Relaxed structures: PtSeTe

One point defect at a time was put into PtSeTe: Te-on-Se antisite (site 1 of 2); Pt vacancy (next to 6 Te). The perfect cell has 36 atoms. Its lattice was held, and the atoms relaxed.

A neutral Te-on-Se antisite (site 1 of 2) in PtSeTe (P-3m1), 36-atom cell, relaxed in r2SCAN+D3(BJ):
{"group": "P31m", "cell": {"a": 6.761, "c": 20.425}, "sites": [["Pt", "3c", 0, 0.3319, 0.9974], ["Pt", "3c", 0, 0.3332, 0.7483], ["Pt", "3c", 0, 0.3333, 0.5013], ["Pt", "3c", 0, 0.3382, 0.2536], ["Se", "1a", 0, 0, 0.4421], ["Se", "2b", "1/3", "2/3", 0.1915], ["Se", "2b", "1/3", "2/3", 0.4417], ["Se", "3c", 0, 0.6669, 0.8097], ["Se", "3c", 0, 0.6671, 0.5609], ["Te", "1a", 0, 0, 0.1859], ["Te", "1a", 0, 0, 0.6804], ["Te", "1a", 0, 0, 0.9272], ["Te", "2b", "1/3", "2/3", 0.6805], ["Te", "2b", "1/3", "2/3", 0.928], ["Te", "3c", 0, 0.6652, 0.0669], ["Te", "3c", 0, 0.6709, 0.3222]]}

A neutral Te-on-Se antisite (site 1 of 2) in PtSeTe (P-3m1), 36-atom cell, relaxed in rVV10:
{"group": "P31m", "cell": {"a": 6.907, "c": 20.837}, "sites": [["Pt", "3c", 0, 0.3319, 0.9975], ["Pt", "3c", 0, 0.3332, 0.7483], ["Pt", "3c", 0, 0.3333, 0.5012], ["Pt", "3c", 0, 0.3381, 0.2536], ["Se", "1a", 0, 0, 0.4417], ["Se", "2b", "1/3", "2/3", 0.1912], ["Se", "2b", "1/3", "2/3", 0.4414], ["Se", "3c", 0, 0.6669, 0.81], ["Se", "3c", 0, 0.6671, 0.561], ["Te", "1a", 0, 0, 0.1861], ["Te", "1a", 0, 0, 0.6802], ["Te", "1a", 0, 0, 0.9271], ["Te", "2b", "1/3", "2/3", 0.6804], ["Te", "2b", "1/3", "2/3", 0.9279], ["Te", "3c", 0, 0.6647, 0.0672], ["Te", "3c", 0, 0.6705, 0.3223]]}

A neutral Pt vacancy (next to 6 Te) in PtSeTe (P-3m1), 36-atom cell, relaxed in r2SCAN+D3(BJ):
{"group": "P-31m", "cell": {"a": 6.761, "c": 20.425}, "sites": [["Pt", "1b", 0, 0, 0.5], ["Pt", "2c", "1/3", "2/3", 0], ["Pt", "2d", "1/3", "2/3", 0.5], ["Pt", "2e", 0, 0, 0.248], ["Pt", "4h", "1/3", "2/3", 0.2487], ["Se", "6k", 0, 0.3332, 0.5595], ["Se", "6k", 0, 0.3387, 0.8147], ["Te", "6k", 0, 0.3303, 0.0688], ["Te", "6k", 0, 0.3317, 0.3157]]}

A neutral Pt vacancy (next to 6 Te) in PtSeTe (P-3m1), 36-atom cell, relaxed in rVV10:
{"group": "P-31m", "cell": {"a": 6.907, "c": 20.837}, "sites": [["Pt", "1b", 0, 0, 0.5], ["Pt", "2c", "1/3", "2/3", 0], ["Pt", "2d", "1/3", "2/3", 0.5], ["Pt", "2e", 0, 0, 0.2491], ["Pt", "4h", "1/3", "2/3", 0.2499], ["Se", "6k", 0, 0.3332, 0.5598], ["Se", "6k", 0, 0.3385, 0.8137], ["Te", "6k", 0, 0.3305, 0.0692], ["Te", "6k", 0, 0.332, 0.3171]]}
